Relaxed structures: La4As2TeS

One point defect at a time was put into La4As2TeS: Te vacancy; La vacancy (next to 3 As, 1 S and 2 Te). The perfect cell has 32 atoms. Its lattice was held, and the atoms relaxed.

La4As2TeS (Imma), relaxed in LDA (CP2K):
{"group": "Imma", "cell": {"a": 8.568, "b": 8.662, "c": 12.184}, "sites": [["As", "4a", 0, 0, 0], ["As", "4c", 0.25, 0.25, 0.25], ["La", "8h", 0, 0.0162, 0.2504], ["La", "8i", 0.2497, 0.25, 0.4921], ["S", "4b", 0, 0, 0.5], ["Te", "4d", 0.25, 0.25, 0.75]]}

A neutral Te vacancy in La4As2TeS (Imma), 32-atom cell, relaxed in r2SCAN (our DFT code):
{"group": "P2/m", "cell": {"a": 8.735, "b": 8.82, "c": 12.415, "beta": 90.0}, "sites": [["As", "1a", 0, 0, 0], ["As", "1d", 0.5, 0, 0], ["As", "1f", 0, 0.5, 0.5], ["As", "1h", 0.5, 0.5, 0.5], ["As", "4o", 0.2485, 0.2514, 0.2488], ["La", "2m", 0.0003, 0, 0.2409], ["La", "2m", 0.4988, 0, 0.242], ["La", "2n", 0.0006, 0.5, 0.7466], ["La", "2n", 0.499, 0.5, 0.2574], ["La", "4o", 0.2474, 0.2368, 0.9995], ["La", "4o", 0.2502, 0.2662, 0.4998], ["S", "4o", 0.2496, 0.2512, 0.7508], ["Te", "1c", 0, 0, 0.5], ["Te", "1e", 0.5, 0.5, 0], ["Te", "1g", 0.5, 0, 0.5]]}

A neutral Te vacancy in La4As2TeS (Imma), 32-atom cell, relaxed in PBEsol (our DFT code):
{"group": "P2/m", "cell": {"a": 8.606, "b": 8.693, "c": 12.234, "beta": 90.0}, "sites": [["As", "1a", 0, 0, 0], ["As", "1d", 0.5, 0, 0], ["As", "1f", 0, 0.5, 0.5], ["As", "1h", 0.5, 0.5, 0.5], ["As", "4o", 0.2486, 0.2513, 0.2489], ["La", "2m", 0.0017, 0, 0.7583], ["La", "2m", 0.4991, 0, 0.7571], ["La", "2n", 0.0019, 0.5, 0.7465], ["La", "2n", 0.4988, 0.5, 0.7431], ["La", "4o", 0.2474, 0.2375, 0.9988], ["La", "4o", 0.2504, 0.2651, 0.5009], ["S", "4o", 0.2494, 0.2511, 0.7509], ["Te", "1c", 0, 0, 0.5], ["Te", "1e", 0.5, 0.5, 0], ["Te", "1g", 0.5, 0, 0.5]]}

A neutral Te vacancy in La4As2TeS (Imma), 32-atom cell, relaxed in LDA (CP2K):
{"group": "P2/m", "cell": {"a": 8.568, "b": 8.662, "c": 12.184, "beta": 90.0}, "sites": [["As", "1a", 0, 0, 0], ["As", "1d", 0.5, 0, 0], ["As", "1f", 0, 0.5, 0.5], ["As", "1h", 0.5, 0.5, 0.5], ["As", "4o", 0.2484, 0.2513, 0.2489], ["La", "2m", 0.0008, 0, 0.7589], ["La", "2m", 0.4999, 0, 0.2428], ["La", "2n", 0.0016, 0.5, 0.7457], ["La", "2n", 0.4998, 0.5, 0.2572], ["La", "4o", 0.2478, 0.2366, 0.9991], ["La", "4o", 0.2505, 0.2657, 0.5004], ["S", "4o", 0.2498, 0.251, 0.7505], ["Te", "1c", 0, 0, 0.5], ["Te", "1e", 0.5, 0.5, 0], ["Te", "1g", 0.5, 0, 0.5]]}

A neutral La vacancy (next to 3 As, 1 S and 2 Te) in La4As2TeS (Imma), 32-atom cell, relaxed in r2SCAN (our DFT code):
31
Lattice="-8.7352 0 0 0 -8.8205 0 0 0 12.415" pbc="T T T"
S -4.368 -4.42 0.014
La -6.601 -2.264 0.133
La -2.135 -2.264 0.133
Te -6.66 -6.51 3.101
Te -2.076 -6.51 3.101
La -4.368 -4.26 3.108
As -6.493 -2.141 3.102
As -2.242 -2.141 3.102
La 0 -0.162 3.098
La -4.368 -0.027 3.103
La -6.569 -2.25 6.069
La -2.166 -2.25 6.069
As -4.368 -4.422 6.204
As -4.368 -0.008 6.215
S 0 -0.033 6.188
La -6.565 -6.607 6.28
La -2.17 -6.607 6.28
S 0 -4.417 6.373
La -4.368 -8.691 9.31
La 0 -8.702 9.304
As -6.547 -6.641 9.306
As -2.189 -6.641 9.306
La -4.368 -4.571 9.311
La 0 -4.572 9.302
Te -6.543 -2.217 9.309
Te -2.192 -2.217 9.309
La -6.588 -6.605 12.334
La -2.147 -6.605 12.334
As 0 -4.427 12.315
S -4.368 -0.005 12.411
As 0 -0.027 12.412

A neutral La vacancy (next to 3 As, 1 S and 2 Te) in La4As2TeS (Imma), 32-atom cell, relaxed in PBEsol (our DFT code):
31
Lattice="-8.6065 0 0 0 -8.6926 0 0 0 12.2337" pbc="T T T"
S -4.303 -4.358 0.012
S -4.303 -0.007 -0.001
La -6.483 -2.224 0.119
La -2.123 -2.224 0.119
La -4.303 -0.013 3.049
Te -6.585 -6.394 3.055
Te -2.021 -6.394 3.055
La -4.303 -4.207 3.053
As -6.402 -2.116 3.057
As -2.204 -2.116 3.057
La 0 -0.149 3.058
La -6.484 -2.218 5.988
La -2.122 -2.218 5.988
As -4.303 -4.361 6.116
As -4.303 -0.011 6.124
S 0 -0.031 6.099
La -6.48 -6.516 6.185
La -2.126 -6.516 6.185
S 0 -4.358 6.274
La -4.303 -8.579 9.185
La 0 -8.586 9.157
As -6.45 -6.547 9.17
As -2.156 -6.547 9.17
La -4.303 -4.499 9.188
La 0 -4.501 9.167
Te -6.449 -2.19 9.171
Te -2.157 -2.19 9.171
La -6.473 -6.514 12.158
La -2.134 -6.514 12.158
As 0 -4.365 12.156
As 0 -0.026 12.227

A neutral La vacancy (next to 3 As, 1 S and 2 Te) in La4As2TeS (Imma), 32-atom cell, relaxed in LDA (CP2K):
31
Lattice="-8.5677 0 0 0 -8.6624 0 0 0 12.1836" pbc="T T T"
S -4.284 -4.342 0.008
La -6.459 -2.216 0.123
La -2.109 -2.216 0.123
Te -6.559 -6.369 3.043
Te -2.009 -6.369 3.043
La -4.284 -4.189 3.043
As -6.382 -2.117 3.043
As -2.186 -2.117 3.043
La 0 -0.152 3.044
La -4.284 -0.015 3.038
La -6.45 -2.208 5.958
La -2.117 -2.208 5.958
As -4.284 -4.343 6.09
As -4.284 -0.011 6.095
S 0 -0.03 6.077
La -6.445 -6.492 6.159
La -2.123 -6.492 6.159
S 0 -4.343 6.243
La -4.284 -8.543 9.14
La 0 -8.549 9.125
As -6.422 -6.522 9.133
As -2.146 -6.522 9.133
La -4.284 -4.487 9.143
La 0 -4.49 9.138
Te -6.42 -2.181 9.133
Te -2.148 -2.181 9.133
La -6.447 -6.492 12.108
La -2.121 -6.492 12.108
As 0 -4.352 12.123
S -4.284 -0.01 12.18
As 0 -0.026 12.178
